Relaxed structures: InGaTe2

Sheets with different numbers of (0001) layers were taken from layered InGaTe2, stacked as in the bulk. Each sheet stands free in vacuum, and its atoms and in-plane lattice relaxed.

A sheet of InGaTe2 (P63mc), 1 layer, relaxed in PBE+D3(BJ) (GPAW):
4
Lattice="4.1768 0 0 -2.0884 3.6173 0 0 0 18.3264" pbc="T T F"
Te 0 2.412 6.503
In 2.088 1.206 7.97
Ga 2.088 1.206 10.583
Te 0 2.412 11.831

A sheet of InGaTe2 (P63mc), 2 layers, relaxed in PBE+D3(BJ) (GPAW):
8
Lattice="4.1765 0 0 -2.0882 3.6169 0 0 0 26.9108" pbc="T T F"
Te 0 2.411 6.5
In 2.088 1.206 7.967
Ga 2.088 1.206 10.579
Te 0 2.411 11.827
Te 2.088 1.206 15.091
In 0 2.411 16.558
Ga 0 2.411 19.171
Te 2.088 1.206 20.418

A sheet of InGaTe2 (P63mc), 3 layers, relaxed in PBE+D3(BJ) (GPAW):
12
Lattice="4.1768 0 0 -2.0884 3.6172 0 0 0 35.4951" pbc="T T F"
Te 0 2.411 6.53
In 2.088 1.206 7.996
Ga 2.088 1.206 10.608
Te 0 2.411 11.854
Te 2.088 1.206 15.091
In 0 2.411 16.556
Ga 0 2.411 19.166
Te 2.088 1.206 20.41
Te 0 2.411 23.648
In 2.088 1.206 25.114
Ga 2.088 1.206 27.726
Te 0 2.411 28.972
